Relaxed structures: Cu2ZnZrS4

A uniaxial stress strained Cu2ZnZrS4 along [001]. Positive strain is tensile. The atoms and the rest of the lattice relaxed, so that the only stress is the imposed one.

Cu2ZnZrS4 (I-42m), -0.75% uniaxial strain along [001], relaxed in PBEsol (VASP):
{"group": "I-42m", "cell": {"a": 5.449, "c": 10.416}, "sites": [["Cu", "4d", 0, 0.5, 0.25], ["S", "8i", 0.2416, 0.2416, 0.867], ["Zn", "2a", 0, 0, 0], ["Zr", "2b", 0, 0, 0.5]]}

Cu2ZnZrS4 (I-42m), -1.5% uniaxial strain along [001], relaxed in PBEsol (VASP):
{"group": "I-42m", "cell": {"a": 5.465, "c": 10.337}, "sites": [["Cu", "4d", 0, 0.5, 0.25], ["S", "8i", 0.2416, 0.2416, 0.867], ["Zn", "2a", 0, 0, 0], ["Zr", "2b", 0, 0, 0.5]]}

Cu2ZnZrS4 (I-42m), -2.25% uniaxial strain along [001], relaxed in PBEsol (VASP):
{"group": "I-42m", "cell": {"a": 5.481, "c": 10.259}, "sites": [["Cu", "4d", 0, 0.5, 0.25], ["S", "8i", 0.2415, 0.2415, 0.8669], ["Zn", "2a", 0, 0, 0], ["Zr", "2b", 0, 0, 0.5]]}

Cu2ZnZrS4 (I-42m), -2.25% uniaxial strain along [001], other dimensions held, relaxed in PBEsol (VASP):
{"group": "I-42m", "cell": {"a": 5.433, "c": 10.259}, "sites": [["Cu", "4d", 0, 0.5, 0.25], ["S", "8i", 0.2409, 0.2409, 0.8666], ["Zn", "2a", 0, 0, 0], ["Zr", "2b", 0, 0, 0.5]]}
